Crystal record: HfZrTi2Se8 (P2/m)

The starting structure is that of HfSe2 (P-3m1), with 1/2 of the Hf replaced by Ti and 1/4 of the Hf replaced by Zr in one ordered arrangement.

PBE+D3(BJ): plane-wave DFT (VASP), gave the structure

Computing times, on virtual CPUs of a shared server
Method | k-points | One run
PBE+D3(BJ) (VASP) | 5×9×3 | 3.6 min on 2 CPUs
One run is the wall time to compute the 12-atom cell from scratch, at fixed geometry with those k-points, plus any analysis of its bands, orbitals and charges, which differs between methods.

The density of states is a broadened average over interpolated bands, and can be 20% or more from the value at the Fermi level itself. A review of the runs doubts the density of states, as the average over energy may be centred away from the program's own Fermi level.

The crystal is monoclinic (P2/m). Its primitive cell in POSCAR format:
HfZrTi2Se8
1.0
5.9328 0 -0.0054
0 3.6088 0
-0.0113 0 12.5061
Ti Se Zr Hf
2 8 1 1
Direct
0.0001 0.5 0.75
0.9999 0.5 0.25
0.2709 0.5 0.9104
0.7385 0 0.827
0.2602 0 0.6715
0.732 0.5 0.5876
0.268 0.5 0.4124
0.7398 0 0.3285
0.2615 0 0.173
0.7291 0.5 0.0896
0 0 0
0 0 0.5

Method | Formation energy (eV/atom) | Volume per atom (Å³) | Density of states within 0.4 eV of E_F (states/eV per atom)
PBE+D3(BJ) | −1.211 | 22.31 | 0.25

It has no band gap in PBE+D3(BJ), and the states at the Fermi level are mainly Ti d and Se p.